Relaxed structures: AlN

In AlN, one Al atom in 27 was replaced by Sc or Ge. All runs used one cell of 54 atoms, in which the atoms and the lattice relaxed.

Sc substituting for Al in AlN (F-43m), 1 in 27, relaxed in r2SCAN:
{"group": "F-43m", "cell": {"a": 13.168}, "sites": [["Al", "16e", 0.1667, 0.1667, 0.6667], ["Al", "16e", 0.1668, 0.1668, 0.3332], ["Al", "24f", 0, 0, 0.3333], ["Al", "48h", 0.0005, 0.1681, 0.1681], ["N", "4d", 0.25, 0.25, 0.75], ["N", "16e", 0.0834, 0.0834, 0.4166], ["N", "16e", 0.0893, 0.0893, 0.0893], ["N", "24g", 0.0836, 0.25, 0.25], ["N", "48h", 0.0834, 0.0834, 0.7501], ["Sc", "4a", 0, 0, 0]]}

Sc substituting for Al in AlN (F-43m), 1 in 27, relaxed in PBE:
{"group": "F-43m", "cell": {"a": 13.266}, "sites": [["Al", "16e", 0.1667, 0.1667, 0.3333], ["Al", "16e", 0.1668, 0.1668, 0.6668], ["Al", "24f", 0, 0, 0.3333], ["Al", "48h", 0.0005, 0.168, 0.832], ["N", "4c", 0.25, 0.25, 0.25], ["N", "16e", 0.0834, 0.0834, 0.5834], ["N", "16e", 0.089, 0.089, 0.911], ["N", "24g", 0.0836, 0.25, 0.75], ["N", "48h", 0.0834, 0.0834, 0.2499], ["Sc", "4a", 0, 0, 0]]}

Ge substituting for Al in AlN (F-43m), 1 in 27, spin-polarized, relaxed in r2SCAN:
{"group": "F-43m", "cell": {"a": 13.115}, "sites": [["Al", "16e", 0.1664, 0.1664, 0.6664], ["Al", "16e", 0.1667, 0.1667, 0.3333], ["Al", "24f", 0, 0, 0.3337], ["Al", "48h", 0.0013, 0.1679, 0.1679], ["Ge", "4a", 0, 0, 0], ["N", "4c", 0.25, 0.25, 0.25], ["N", "16e", 0.0828, 0.0828, 0.9172], ["N", "16e", 0.0833, 0.0833, 0.5833], ["N", "24g", 0.0836, 0.25, 0.75], ["N", "48h", 0.0833, 0.0833, 0.25]]}
